Computed properties of AgIn2Sn2 (Fmm2)

The starting structure is that of In (Im-3m), with 2/5 of the In replaced by Sn and 1/5 of the In replaced by Ag in one ordered arrangement.

Method
PBEsol: plane-wave DFT (VASP), gave the structure
TPSS: meta-GGA DFT (VASP), relaxed for itself

Computing times, on virtual CPUs of a shared Intel Xeon server
Method | k-points | One run
PBEsol (VASP) | 12×12×12 | 2.4 min on 4 CPUs
TPSS (VASP) | 12×12×12 | 4.9 min on 6 CPUs
One run is the wall time to compute the 5-atom cell from scratch, at fixed geometry with those k-points, plus any analysis of its bands, orbitals and charges, which differs between methods.

A machine-learned potential finds that this structure, once disturbed, distorts and gains at least 29 meV per atom. The density of states is a broadened average over interpolated bands, and can be 20% or more from the value at the Fermi level itself. The k-mesh alone can make changes of about 3% in the density of states, so its trend here is hardly resolved.

Structure
The crystal is orthorhombic (Fmm2). Its primitive cell in fractional coordinates:
a, b, c = 3.197, 3.197, 12.828 Å; α, β, γ = 94.41°, 85.59°, 67.52°
Ag 0.1985 0.8015 0.603
In 0.6103 0.3897 0.7795
In 0.397 0.603 0.2061
Sn 0.0058 0.9942 0.9883
Sn 0.7884 0.2116 0.4231

Properties
Formation energy (eV/atom): PBEsol gives 0.047, TPSS gives 0.029
Volume per atom (Å³): PBEsol gives 24.00, TPSS gives 24.52
Density of states at E_F (states/eV per atom): PBEsol gives 0.47, TPSS gives 0.47

It has no band gap in PBEsol. Local-orbital AM05 in the program SIESTA has no result, as its relaxation didn't settle in 14 steps. Local-orbital PBEsol in the program CP2K has no result, as its relaxation didn't settle in 14 steps.

Stability
In PBEsol it is unstable against its elements.